Relaxed structures: Ge2HfSnO6

In Ge2HfSnO6 at 6 GPa, every Hf atom was replaced by Ti or Zr. Each began in the structure of Ge2HfSnO6, and the atoms and the lattice relaxed at 6 GPa within its symmetry.

Ge2HfSnO6 (I4mm), at 6 GPa, relaxed in r2SCAN (VASP):
{"group": "I4mm", "cell": {"a": 5.622, "c": 8.153}, "sites": [["Ge", "4b", 0, 0.5, 0.4627], ["Hf", "2a", 0, 0, 0.2725], ["O", "2a", 0, 0, 0.0377], ["O", "2a", 0, 0, 0.5393], ["O", "8c", 0.2495, 0.2495, 0.8232], ["Sn", "2a", 0, 0, 0.7765]]}

Ge2HfSnO6 (I4mm), at 6 GPa, relaxed in PW91+U (VASP):
{"group": "I4mm", "cell": {"a": 5.669, "c": 8.233}, "sites": [["Ge", "4b", 0, 0.5, 0.4634], ["Hf", "2a", 0, 0, 0.2726], ["O", "2a", 0, 0, 0.0383], ["O", "2a", 0, 0, 0.5391], ["O", "8c", 0.2498, 0.2498, 0.8227], ["Sn", "2a", 0, 0, 0.7763]]}

Ge2HfSnO6 (I4mm), at 6 GPa, relaxed in RPBE (SIESTA):
{"group": "I4mm", "cell": {"a": 5.711, "c": 8.402}, "sites": [["Ge", "4b", 0, 0.5, 0.4658], ["Hf", "2a", 0, 0, 0.2687], ["O", "2a", 0, 0, 0.0389], ["O", "2a", 0, 0, 0.5373], ["O", "8c", 0.2494, 0.2494, 0.3237], ["Sn", "2a", 0, 0, 0.7726]]}

Ge2TiSnO6 (I4mm), at 6 GPa, relaxed in r2SCAN (VASP):
{"group": "I4mm", "cell": {"a": 5.298, "c": 8.807}, "sites": [["Ge", "4b", 0, 0.5, 0.4618], ["O", "2a", 0, 0, 0.0717], ["O", "2a", 0, 0, 0.5281], ["O", "8c", 0.2493, 0.2493, 0.8279], ["Sn", "2a", 0, 0, 0.743], ["Ti", "2a", 0, 0, 0.266]]}

Ge2TiSnO6 (I4mm), at 6 GPa, relaxed in PBEsol (GPAW):
{"group": "I4mm", "cell": {"a": 5.26, "c": 8.803}, "sites": [["Ge", "4b", 0, 0.5, 0.4637], ["O", "2a", 0, 0, 0.0685], ["O", "2a", 0, 0, 0.528], ["O", "8c", 0.2499, 0.2499, 0.8285], ["Sn", "2a", 0, 0, 0.7428], ["Ti", "2a", 0, 0, 0.2634]]}

Ge2TiSnO6 (I4mm), at 6 GPa, relaxed in PW91+U (VASP):
{"group": "I4mm", "cell": {"a": 5.36, "c": 8.907}, "sites": [["Ge", "4b", 0, 0.5, 0.4625], ["O", "2a", 0, 0, 0.07], ["O", "2a", 0, 0, 0.5288], ["O", "8c", 0.249, 0.249, 0.8276], ["Sn", "2a", 0, 0, 0.7435], ["Ti", "2a", 0, 0, 0.2662]]}

Ge2TiSnO6 (I4mm), at 6 GPa, relaxed in RPBE (SIESTA):
{"group": "I4mm", "cell": {"a": 5.344, "c": 9.381}, "sites": [["Ge", "4b", 0, 0.5, 0.4604], ["O", "2a", 0, 0, 0.0801], ["O", "2a", 0, 0, 0.5314], ["O", "8c", 0.2494, 0.2494, 0.328], ["Sn", "2a", 0, 0, 0.7378], ["Ti", "2a", 0, 0, 0.2621]]}

Ge2ZrSnO6 (I4mm), at 6 GPa, relaxed in r2SCAN (VASP):
{"group": "I4mm", "cell": {"a": 5.633, "c": 8.238}, "sites": [["Ge", "4b", 0, 0.5, 0.4616], ["O", "2a", 0, 0, 0.0362], ["O", "2a", 0, 0, 0.5403], ["O", "8c", 0.2482, 0.2482, 0.8251], ["Sn", "2a", 0, 0, 0.775], ["Zr", "2a", 0, 0, 0.269]]}

Ge2ZrSnO6 (I4mm), at 6 GPa, relaxed in PBEsol (GPAW):
{"group": "I4mm", "cell": {"a": 5.581, "c": 8.242}, "sites": [["Ge", "4b", 0, 0.5, 0.4636], ["O", "2a", 0, 0, 0.0357], ["O", "2a", 0, 0, 0.5387], ["O", "8c", 0.2489, 0.2489, 0.8259], ["Sn", "2a", 0, 0, 0.7726], ["Zr", "2a", 0, 0, 0.2664]]}

Ge2ZrSnO6 (I4mm), at 6 GPa, relaxed in PW91+U (VASP):
{"group": "I4mm", "cell": {"a": 5.675, "c": 8.308}, "sites": [["Ge", "4b", 0, 0.5, 0.4623], ["O", "2a", 0, 0, 0.0374], ["O", "2a", 0, 0, 0.54], ["O", "8c", 0.2489, 0.2489, 0.8245], ["Sn", "2a", 0, 0, 0.7747], ["Zr", "2a", 0, 0, 0.2693]]}

Ge2ZrSnO6 (I4mm), at 6 GPa, relaxed in RPBE (SIESTA):
{"group": "I4mm", "cell": {"a": 5.703, "c": 8.503}, "sites": [["Ge", "4b", 0, 0.5, 0.4649], ["O", "2a", 0, 0, 0.0389], ["O", "2a", 0, 0, 0.5382], ["O", "8c", 0.2498, 0.2498, 0.8254], ["Sn", "2a", 0, 0, 0.7703], ["Zr", "2a", 0, 0, 0.2652]]}
